Computed properties of Cu3AgGa5 (I-4m2)

Cu3AgGa5 was built from Au3AgIn5 (I-4m2; itself made from AuIn2 by substitution) by replacing Au by Cu, then replacing In by Ga.

How was it computed?
We optimised the atoms and lattice with plane-wave r2SCAN in VASP, keeping the symmetry. For comparison we relaxed it with the machine-learned potential PET-OMAD-S.

Computing times, on virtual CPUs of a shared Intel Xeon server
Method | k-points | One run
r2SCAN (VASP) | 8×8×8 | not given
r2SCAN (GPAW) | 8×8×8 | 6.4 min on 8 CPUs
PET-OMAD-S | n/a | under 1 s on 1 CPU
One run is the wall time to compute the 9-atom cell from scratch, at fixed geometry with those k-points, plus any analysis of its bands, orbitals and charges, which differs between methods.

In a related crystal, the density of states at E_F still moved on a denser k-mesh. The density of states is a broadened average over interpolated bands, and can be 20% or more from the value at the Fermi level itself.

Where are the atoms?
The crystal is tetragonal (I-4m2). Its primitive cell in POSCAR format:
Cu3AgGa5
1.0
0 -4.0786 0
0 0 4.0786
-8.75 -2.0393 -2.0393
Ag Ga Cu
1 5 3
Direct
0.25 0.25 0.5
0.083 0.417 0.8341
0.417 0.083 0.1659
0.5816 0.9184 0.8367
0.75 0.75 0.5
0.9184 0.5816 0.1633
0.8392 0.1608 0.3216
0.1608 0.8392 0.6784
0.5 0.5 0

What does the calculation predict?
Method | Formation energy (eV/atom) | Volume per atom (Å³) | Bulk modulus (GPa) | Density of states at E_F (states/eV per atom)
r2SCAN | −0.030 | 16.17 | n/a | 0.29
PET-OMAD-S | −0.048 | 16.03 | 87 | n/a

It has no band gap in r2SCAN.

What is known of its stability?
At 0 K, PET-OMAD-S finds no imaginary vibration in a supercell of 36 atoms.